Relaxed structures: BiAs

Films of BiAs with (11-20) faces were cut to different thicknesses. Each has the bulk's composition, and bare surfaces. The in-plane lattice was held at the bulk's, and all atoms relaxed.

The (11-20) surface of BiAs (R3m), 4.2 Å film, relaxed in PBEsol (VASP):
4
Lattice="6.018 -0.0035 0 -0.2012 4.3221 0 0 0 15.0921" pbc="T T F"
Bi 4.418 -0.001 6.522
As 1.399 4.319 6.841
As 4.508 2.156 8.251
Bi 1.309 2.162 8.57

The (11-20) surface of BiAs (R3m), 8.4 Å film, relaxed in PBEsol (VASP):
8
Lattice="6.018 -0.0035 0 -0.2012 4.3221 0 0 0 19.2762" pbc="T T F"
As 1.422 4.312 6.391
Bi 4.365 0.003 6.834
Bi 1.319 2.165 8.187
As 4.527 2.157 8.604
As 1.418 4.32 10.672
Bi 4.429 0.003 11.089
Bi 1.256 2.165 12.442
As 4.531 2.149 12.886

The (11-20) surface of BiAs (R3m), 12.6 Å film, relaxed in PBEsol (VASP):
12
Lattice="6.018 -0.0035 0 -0.2012 4.3221 0 0 0 23.4603" pbc="T T F"
As 1.448 4.304 6.394
Bi 4.169 4.319 6.827
Bi 1.342 2.163 8.213
As 4.545 2.145 8.615
As 1.394 4.32 10.605
Bi 4.351 0.027 11.014
Bi 1.242 2.19 12.446
As 4.503 2.157 12.856
As 1.435 4.307 14.845
Bi 4.452 0 15.247
Bi 1.261 2.159 16.633
As 4.557 2.142 17.066

The (11-20) surface of BiAs (R3m), 16.7 Å film, relaxed in PBEsol (VASP):
16
Lattice="6.018 -0.0035 0 -0.2012 4.3221 0 0 0 27.6444" pbc="T T F"
As 1.466 4.291 6.416
Bi 4.177 4.303 6.825
Bi 1.36 2.151 8.248
As 4.559 2.118 8.623
As 1.603 -0.001 10.614
Bi 4.34 0.052 10.974
Bi 1.254 2.21 12.497
As 4.508 2.152 12.857
As 1.398 4.314 14.787
Bi 4.364 0.047 15.148
Bi 1.23 2.215 16.671
As 4.511 2.158 17.031
As 1.45 4.281 19.022
Bi 4.269 4.31 19.397
Bi 1.268 2.143 20.819
As 4.575 2.128 21.229
